Relaxed structures: CdI2

In CdI2, one Cd atom in 12 (site 3 of 3) was replaced by Zn or In. All runs used one cell of 36 atoms, in which the atoms and the lattice relaxed.

CdI2 (P-3m1), relaxed in LDA (SIESTA):
{"group": "P-3m1", "cell": {"a": 4.134, "c": 25.981}, "sites": [["Cd", "1a", 0, 0, 0], ["Cd", "1b", 0, 0, 0.5], ["Cd", "2d", "1/3", "2/3", 0.2499], ["I", "2c", 0, 0, 0.1847], ["I", "2d", "1/3", "2/3", 0.4347], ["I", "2d", "1/3", "2/3", 0.6846], ["I", "2d", "1/3", "2/3", 0.9345]]}

Zn substituting for Cd (site 3 of 3) in CdI2 (P-3m1), 1 in 12, relaxed in r2SCAN+D3(BJ) (VASP):
{"group": "P31m", "cell": {"a": 7.343, "c": 27.589}, "sites": [["Cd", "2b", "1/3", "2/3", 0.7501], ["Cd", "3c", 0, 0.3333, 0.2499], ["Cd", "3c", 0, 0.6662, 0.5011], ["Cd", "3c", 0, 0.6665, 0.9989], ["I", "1a", 0, 0, 0.0614], ["I", "1a", 0, 0, 0.3126], ["I", "1a", 0, 0, 0.5633], ["I", "2b", "1/3", "2/3", 0.0616], ["I", "2b", "1/3", "2/3", 0.3126], ["I", "2b", "1/3", "2/3", 0.564], ["I", "3c", 0, 0.3195, 0.6898], ["I", "3c", 0, 0.3336, 0.4385], ["I", "3c", 0, 0.3339, 0.9363], ["I", "3c", 0, 0.6667, 0.1873], ["I", "3c", 0, 0.6804, 0.8103], ["Zn", "1a", 0, 0, 0.75]]}

Zn substituting for Cd (site 3 of 3) in CdI2 (P-3m1), 1 in 12, relaxed in rev-vdW-DF2 (VASP):
{"group": "P31m", "cell": {"a": 7.359, "c": 27.358}, "sites": [["Cd", "2b", "1/3", "2/3", 0.7501], ["Cd", "3c", 0, 0.3333, 0.25], ["Cd", "3c", 0, 0.6661, 0.501], ["Cd", "3c", 0, 0.6665, 0.999], ["I", "1a", 0, 0, 0.0625], ["I", "1a", 0, 0, 0.3137], ["I", "1a", 0, 0, 0.5642], ["I", "2b", "1/3", "2/3", 0.0627], ["I", "2b", "1/3", "2/3", 0.3136], ["I", "2b", "1/3", "2/3", 0.5649], ["I", "3c", 0, 0.3199, 0.6887], ["I", "3c", 0, 0.3336, 0.4374], ["I", "3c", 0, 0.334, 0.9353], ["I", "3c", 0, 0.6667, 0.1864], ["I", "3c", 0, 0.68, 0.8113], ["Zn", "1a", 0, 0, 0.7499]]}

Zn substituting for Cd (site 3 of 3) in CdI2 (P-3m1), 1 in 12, relaxed in LDA (SIESTA):
{"group": "P31m", "cell": {"a": 7.133, "c": 25.938}, "sites": [["Cd", "2b", "1/3", "2/3", 0.7502], ["Cd", "3c", 0, 0.3333, 0.2499], ["Cd", "3c", 0, 0.6658, 0.5012], ["Cd", "3c", 0, 0.6667, 0.9988], ["I", "1a", 0, 0, 0.0645], ["I", "1a", 0, 0, 0.3159], ["I", "1a", 0, 0, 0.5662], ["I", "2b", "1/3", "2/3", 0.0647], ["I", "2b", "1/3", "2/3", 0.3158], ["I", "2b", "1/3", "2/3", 0.5672], ["I", "3c", 0, 0.3198, 0.6867], ["I", "3c", 0, 0.3335, 0.4355], ["I", "3c", 0, 0.3343, 0.9329], ["I", "3c", 0, 0.6668, 0.1843], ["I", "3c", 0, 0.6805, 0.8132], ["Zn", "1a", 0, 0, 0.7498]]}

In substituting for Cd (site 3 of 3) in CdI2 (P-3m1), 1 in 12, spin-polarized, relaxed in r2SCAN+D3(BJ) (VASP):
{"group": "P31m", "cell": {"a": 7.394, "c": 27.679}, "sites": [["Cd", "2b", "1/3", "2/3", 0.7499], ["Cd", "3c", 0, 0.3333, 0.25], ["Cd", "3c", 0, 0.6668, 0.0009], ["Cd", "3c", 0, 0.667, 0.4991], ["I", "1a", 0, 0, 0.063], ["I", "1a", 0, 0, 0.312], ["I", "1a", 0, 0, 0.5614], ["I", "2b", "1/3", "2/3", 0.0629], ["I", "2b", "1/3", "2/3", 0.312], ["I", "2b", "1/3", "2/3", 0.561], ["I", "3c", 0, 0.333, 0.9389], ["I", "3c", 0, 0.3332, 0.4372], ["I", "3c", 0, 0.3445, 0.686], ["I", "3c", 0, 0.6562, 0.8138], ["I", "3c", 0, 0.6666, 0.1881], ["In", "1a", 0, 0, 0.7498]]}

In substituting for Cd (site 3 of 3) in CdI2 (P-3m1), 1 in 12, spin-polarized, relaxed in rev-vdW-DF2 (VASP):
{"group": "P31m", "cell": {"a": 7.409, "c": 27.412}, "sites": [["Cd", "2b", "1/3", "2/3", 0.7499], ["Cd", "3c", 0, 0.3334, 0.25], ["Cd", "3c", 0, 0.6668, 0.0007], ["Cd", "3c", 0, 0.6671, 0.4995], ["I", "1a", 0, 0, 0.0639], ["I", "1a", 0, 0, 0.3131], ["I", "1a", 0, 0, 0.5629], ["I", "2b", "1/3", "2/3", 0.0636], ["I", "2b", "1/3", "2/3", 0.3131], ["I", "2b", "1/3", "2/3", 0.5624], ["I", "3c", 0, 0.3328, 0.9376], ["I", "3c", 0, 0.3332, 0.4365], ["I", "3c", 0, 0.3466, 0.6847], ["I", "3c", 0, 0.6543, 0.8149], ["I", "3c", 0, 0.6666, 0.187], ["In", "1a", 0, 0, 0.7497]]}

In substituting for Cd (site 3 of 3) in CdI2 (P-3m1), 1 in 12, spin-polarized, relaxed in LDA (SIESTA):
{"group": "P31m", "cell": {"a": 7.179, "c": 26.034}, "sites": [["Cd", "2b", "1/3", "2/3", 0.7497], ["Cd", "3c", 0, 0.3333, 0.2501], ["Cd", "3c", 0, 0.6668, 0.0014], ["Cd", "3c", 0, 0.6673, 0.499], ["I", "1a", 0, 0, 0.0667], ["I", "1a", 0, 0, 0.3153], ["I", "1a", 0, 0, 0.5644], ["I", "2b", "1/3", "2/3", 0.0665], ["I", "2b", "1/3", "2/3", 0.3153], ["I", "2b", "1/3", "2/3", 0.5637], ["I", "3c", 0, 0.3326, 0.9363], ["I", "3c", 0, 0.3333, 0.434], ["I", "3c", 0, 0.349, 0.6816], ["I", "3c", 0, 0.6529, 0.8171], ["I", "3c", 0, 0.6666, 0.1852], ["In", "1a", 0, 0, 0.749]]}
